Relaxed structures: V3B4

A uniaxial stress strained V3B4 along [001]. Positive strain is tensile. The atoms and the rest of the lattice relaxed, so that the only stress is the imposed one.

V3B4 (Immm), relaxed in r2SCAN (VASP):
{"group": "Immm", "cell": {"a": 2.97, "b": 3.029, "c": 13.163}, "sites": [["B", "4i", 0, 0, 0.4345], ["B", "4j", 0, 0.5, 0.1367], ["V", "2a", 0, 0, 0], ["V", "4j", 0, 0.5, 0.3125]]}

V3B4 (Immm), -3% uniaxial strain along [001], relaxed in r2SCAN (VASP):
{"group": "Immm", "cell": {"a": 2.978, "b": 3.055, "c": 12.768}, "sites": [["B", "4i", 0, 0, 0.434], ["B", "4j", 0, 0.5, 0.1373], ["V", "2a", 0, 0, 0], ["V", "4j", 0, 0.5, 0.313]]}

V3B4 (Immm), -3% uniaxial strain along [001], relaxed in PBEsol (Quantum ESPRESSO):
{"group": "Immm", "cell": {"a": 2.968, "b": 3.03, "c": 12.726}, "sites": [["B", "4i", 0, 0, 0.4339], ["B", "4j", 0, 0.5, 0.1374], ["V", "2a", 0, 0, 0], ["V", "4j", 0, 0.5, 0.3128]]}

V3B4 (Immm), -1.5% uniaxial strain along [001], relaxed in r2SCAN (VASP):
{"group": "Immm", "cell": {"a": 2.974, "b": 3.041, "c": 12.966}, "sites": [["B", "4i", 0, 0, 0.4342], ["B", "4j", 0, 0.5, 0.137], ["V", "2a", 0, 0, 0], ["V", "4j", 0, 0.5, 0.3127]]}

V3B4 (Immm), -1.5% uniaxial strain along [001], relaxed in PBEsol (Quantum ESPRESSO):
{"group": "Immm", "cell": {"a": 2.964, "b": 3.017, "c": 12.923}, "sites": [["B", "4i", 0, 0, 0.4341], ["B", "4j", 0, 0.5, 0.1372], ["V", "2a", 0, 0, 0], ["V", "4j", 0, 0.5, 0.3126]]}

V3B4 (Immm), +1.5% uniaxial strain along [001], relaxed in r2SCAN (VASP):
{"group": "Immm", "cell": {"a": 2.966, "b": 3.018, "c": 13.36}, "sites": [["B", "4i", 0, 0, 0.4346], ["B", "4j", 0, 0.5, 0.1363], ["V", "2a", 0, 0, 0], ["V", "4j", 0, 0.5, 0.3123]]}

V3B4 (Immm), +1.5% uniaxial strain along [001], relaxed in PBEsol (Quantum ESPRESSO):
{"group": "Immm", "cell": {"a": 2.956, "b": 2.994, "c": 13.316}, "sites": [["B", "4i", 0, 0, 0.4345], ["B", "4j", 0, 0.5, 0.1366], ["V", "2a", 0, 0, 0], ["V", "4j", 0, 0.5, 0.3122]]}

V3B4 (Immm), +3% uniaxial strain along [001], relaxed in r2SCAN (VASP):
{"group": "Immm", "cell": {"a": 2.961, "b": 3.008, "c": 13.558}, "sites": [["B", "4i", 0, 0, 0.4348], ["B", "4j", 0, 0.5, 0.1359], ["V", "2a", 0, 0, 0], ["V", "4j", 0, 0.5, 0.3122]]}

V3B4 (Immm), +3% uniaxial strain along [001], relaxed in PBEsol (Quantum ESPRESSO):
{"group": "Immm", "cell": {"a": 2.951, "b": 2.984, "c": 13.513}, "sites": [["B", "4i", 0, 0, 0.4347], ["B", "4j", 0, 0.5, 0.1362], ["V", "2a", 0, 0, 0], ["V", "4j", 0, 0.5, 0.3122]]}

V3B4 (Immm), +3% uniaxial strain along [001], other dimensions held, relaxed in r2SCAN (VASP):
{"group": "Immm", "cell": {"a": 2.97, "b": 3.029, "c": 13.558}, "sites": [["B", "4i", 0, 0, 0.4347], ["B", "4j", 0, 0.5, 0.136], ["V", "2a", 0, 0, 0], ["V", "4j", 0, 0.5, 0.3124]]}

V3B4 (Immm), +3% uniaxial strain along [001], other dimensions held, relaxed in PBEsol (Quantum ESPRESSO):
{"group": "Immm", "cell": {"a": 2.96, "b": 3.005, "c": 13.513}, "sites": [["B", "4i", 0, 0, 0.4346], ["B", "4j", 0, 0.5, 0.1363], ["V", "2a", 0, 0, 0], ["V", "4j", 0, 0.5, 0.3123]]}
